Relaxed structures: WTi3Si4

In WTi3Si4, every Ti atom was replaced by Hf or Ta. Each began in the structure of WTi3Si4, and the atoms and the lattice relaxed within its symmetry.

WHf3Si4 (Pmm2), held on the lattice of WTi3Si4, relaxed in PBE (VASP):
{"group": "Pmm2", "cell": {"a": 2.993, "b": 8.171, "c": 4.879}, "sites": [["Hf", "1a", 0, 0, 0.9746], ["Hf", "1b", 0, 0.5, 0.9755], ["Hf", "1c", 0.5, 0, 0.4799], ["Si", "2g", 0, 0.2614, 0.6125], ["Si", "2h", 0.5, 0.2531, 0.1379], ["W", "1d", 0.5, 0.5, 0.4751]]}
